Relaxed structures: CdZnO2

Biaxial strain was applied to CdZnO2 in the (001) plane. Positive strain is tensile. Indices refer to the conventional cell of the ordered crystal (Cm). The atoms and the rest of the lattice relaxed, so that the only stress is the imposed one.

CdZnO2 (Cm), relaxed in PBE (VASP):
{"group": "Cm", "cell": {"a": 12.643, "b": 3.444, "c": 8.289, "beta": 104.15}, "sites": [["Cd", "2a", 0.0562, 0.5, 0.118], ["Cd", "2a", 0.2757, 0, 0.067], ["Cd", "2a", 0.389, 0.5, 0.7627], ["O", "2a", 0.0276, 0, 0.6403], ["O", "2a", 0.0731, 0, 0.2892], ["O", "2a", 0.173, 0.5, 0.9555], ["O", "2a", 0.2289, 0.5, 0.5776], ["O", "2a", 0.3539, 0, 0.3432], ["O", "2a", 0.4029, 0, 0.9291], ["Zn", "2a", 0.1125, 0.5, 0.7082], ["Zn", "2a", 0.2208, 0, 0.449], ["Zn", "2a", 0.4468, 0.5, 0.3994]]}

CdZnO2 (Cm), -1.5% biaxial strain in the (001) plane, relaxed in PBE (VASP):
{"group": "Cm", "cell": {"a": 12.453, "b": 3.392, "c": 8.419, "beta": 103.79}, "sites": [["Cd", "2a", 0.0566, 0.5, 0.1184], ["Cd", "2a", 0.2756, 0, 0.0689], ["Cd", "2a", 0.3892, 0.5, 0.7648], ["O", "2a", 0.0261, 0, 0.6372], ["O", "2a", 0.0741, 0, 0.29], ["O", "2a", 0.1715, 0.5, 0.9519], ["O", "2a", 0.2301, 0.5, 0.579], ["O", "2a", 0.3528, 0, 0.3397], ["O", "2a", 0.4035, 0, 0.9312], ["Zn", "2a", 0.1128, 0.5, 0.7089], ["Zn", "2a", 0.2213, 0, 0.4494], ["Zn", "2a", 0.447, 0.5, 0.4001]]}

CdZnO2 (Cm), -0.75% biaxial strain in the (001) plane, relaxed in PBE (VASP):
{"group": "Cm", "cell": {"a": 12.548, "b": 3.418, "c": 8.355, "beta": 103.99}, "sites": [["Cd", "2a", 0.0565, 0.5, 0.1182], ["Cd", "2a", 0.2758, 0, 0.068], ["Cd", "2a", 0.3891, 0.5, 0.7637], ["O", "2a", 0.0268, 0, 0.6387], ["O", "2a", 0.0735, 0, 0.2896], ["O", "2a", 0.1723, 0.5, 0.9537], ["O", "2a", 0.2295, 0.5, 0.5783], ["O", "2a", 0.3532, 0, 0.3414], ["O", "2a", 0.4033, 0, 0.9302], ["Zn", "2a", 0.1126, 0.5, 0.7086], ["Zn", "2a", 0.221, 0, 0.4492], ["Zn", "2a", 0.4468, 0.5, 0.3997]]}

CdZnO2 (Cm), +0.75% biaxial strain in the (001) plane, relaxed in PBE (VASP):
{"group": "Cm", "cell": {"a": 12.738, "b": 3.47, "c": 8.223, "beta": 104.34}, "sites": [["Cd", "2a", 0.0561, 0.5, 0.1178], ["Cd", "2a", 0.2758, 0, 0.066], ["Cd", "2a", 0.389, 0.5, 0.7617], ["O", "2a", 0.0283, 0, 0.642], ["O", "2a", 0.0726, 0, 0.2888], ["O", "2a", 0.1737, 0.5, 0.9573], ["O", "2a", 0.2283, 0.5, 0.5769], ["O", "2a", 0.3545, 0, 0.3451], ["O", "2a", 0.4026, 0, 0.9281], ["Zn", "2a", 0.1123, 0.5, 0.7077], ["Zn", "2a", 0.2206, 0, 0.4488], ["Zn", "2a", 0.4468, 0.5, 0.3991]]}

CdZnO2 (Cm), +1.5% biaxial strain in the (001) plane, relaxed in PBE (VASP):
{"group": "Cm", "cell": {"a": 12.832, "b": 3.496, "c": 8.156, "beta": 104.55}, "sites": [["Cd", "2a", 0.056, 0.5, 0.1176], ["Cd", "2a", 0.2758, 0, 0.065], ["Cd", "2a", 0.3889, 0.5, 0.7607], ["O", "2a", 0.029, 0, 0.6436], ["O", "2a", 0.0721, 0, 0.2884], ["O", "2a", 0.1745, 0.5, 0.9591], ["O", "2a", 0.2278, 0.5, 0.5762], ["O", "2a", 0.3549, 0, 0.3469], ["O", "2a", 0.4024, 0, 0.927], ["Zn", "2a", 0.1122, 0.5, 0.7074], ["Zn", "2a", 0.2203, 0, 0.4487], ["Zn", "2a", 0.4467, 0.5, 0.3989]]}

CdZnO2 (Cm), +1.5% biaxial strain in the (001) plane, other dimensions held, relaxed in PBE (VASP):
{"group": "Cm", "cell": {"a": 12.832, "b": 3.496, "c": 8.297, "beta": 104.36}, "sites": [["Cd", "2a", 0.056, 0.5, 0.1181], ["Cd", "2a", 0.2758, 0, 0.0648], ["Cd", "2a", 0.3891, 0.5, 0.7623], ["O", "2a", 0.0279, 0, 0.6418], ["O", "2a", 0.0727, 0, 0.2886], ["O", "2a", 0.1736, 0.5, 0.9577], ["O", "2a", 0.2284, 0.5, 0.5775], ["O", "2a", 0.3541, 0, 0.3441], ["O", "2a", 0.403, 0, 0.928], ["Zn", "2a", 0.1124, 0.5, 0.7081], ["Zn", "2a", 0.2205, 0, 0.4489], ["Zn", "2a", 0.447, 0.5, 0.3994]]}
